Relaxed structures: Co3Ni

Films of Co3Ni were cut with (0001) or (10-10) faces. Each has the bulk's composition, and bare surfaces. The in-plane lattice was held at the bulk's, and all atoms relaxed.

The (0001) surface of Co3Ni (P63/mmc), 7.9 Å film, spin-polarized, relaxed in PBEsol:
16
Lattice="4.9096 0 0 -2.4548 4.2519 0 0 0 18.9535" pbc="T T F"
Co 0 1.404 6.545
Ni 2.455 1.417 6.508
Co -1.239 3.55 6.545
Co 1.239 3.55 6.545
Co 1.215 0.701 8.464
Co 3.695 0.701 8.464
Ni 0 2.835 8.502
Co 2.455 2.849 8.464
Co 0 1.403 10.49
Ni 2.455 1.417 10.451
Co -1.24 3.55 10.49
Co 1.24 3.55 10.49
Co 1.216 0.702 12.408
Co 3.694 0.702 12.408
Ni 0 2.835 12.445
Co 2.455 2.848 12.408

The (10-10) surface of Co3Ni (P63/mmc), 8.5 Å film, spin-polarized, relaxed in PBEsol:
16
Lattice="4.9096 0 0 0 3.974 0 0 0 20.0957" pbc="T T F"
Ni 0 2.981 6.583
Co 2.455 2.981 6.609
Co 1.241 0.994 7.193
Co 3.669 0.994 7.193
Co 1.237 2.981 8.628
Co 3.673 2.981 8.628
Ni 0 0.994 9.338
Co 2.455 0.994 9.301
Co 0 2.981 10.795
Ni 2.455 2.981 10.758
Co 1.218 0.994 11.467
Co 3.691 0.994 11.467
Co 1.214 2.981 12.902
Co 3.695 2.981 12.902
Co 0 0.994 13.487
Ni 2.455 0.994 13.512
